Crystal record: Zr3VTi4Si8 (Pmm2)

This crystal was derived from Zr3NbTi4Si8 (Pmm2; itself made from TiSi by substitution) by replacing Nb by V.

VASP relaxed the cell in PBE, with PBE PAW potentials (Si, Ti_sv, V_sv, Zr_sv), a 500 eV cutoff, Gaussian smearing of 0.1 eV. That geometry also served for r2SCAN (VASP). A copy was also relaxed with the machine-learned potential MACE-MPA-0.

Computing times, on virtual CPUs of a shared server
Method | k-points | One run
PBE (VASP) | 8×4×3 | 5 min on 2 CPUs
r2SCAN (VASP) | 8×4×3 | 3.9 min on 8 CPUs
MACE-MPA-0 | n/a | under 1 s on 1 CPU
One run is the wall time to compute the 16-atom cell from scratch, at fixed geometry with those k-points, plus any analysis of its bands, orbitals and charges, which differs between methods.

A machine-learned potential finds that this structure, once disturbed, distorts and gains at least 275 meV per atom. The density of states is a broadened average over interpolated bands, and can be 20% or more from the value at the Fermi level itself.

Property | Method and value
Formation energy (eV/atom) | PBE gives −0.474, MACE-MPA-0 gives −0.502
Volume per atom (Å³) | PBE gives 15.96, MACE-MPA-0 gives 15.75
Density of states within 0.4 eV of E_F (states/eV per atom) | PBE gives 0.58, r2SCAN gives 0.50

It has no band gap in PBE, and the states at the Fermi level are mainly Ti d and Zr d.

At 0 K, MACE-MPA-0 finds it unstable, with imaginary vibration at the zone centre (down to 81i cm⁻¹).

data_Zr3VTi4Si8
_symmetry_space_group_name_H-M 'Pmm2'
_symmetry_Int_Tables_number 25
_cell_length_a 3.72
_cell_length_b 7.443
_cell_length_c 9.223
_cell_angle_alpha 90
_cell_angle_beta 90
_cell_angle_gamma 90
loop_
_atom_site_label
_atom_site_fract_x
_atom_site_fract_y
_atom_site_fract_z
Si1 0 0.265 0.2643
Si2 0.5 0.2657 0.0369
Si3 0 0.2554 0.7556
Si4 0.5 0.2704 0.5474
Ti1 0 0.5 0.0376
Ti2 0.5 0.5 0.3034
Ti3 0.5 0.5 0.7962
Ti4 0.5 0 0.7502
Zr1 0.5 0 0.256
Zr2 0 0 0.9951
Zr3 0 0 0.5091
V1 0 0.5 0.5498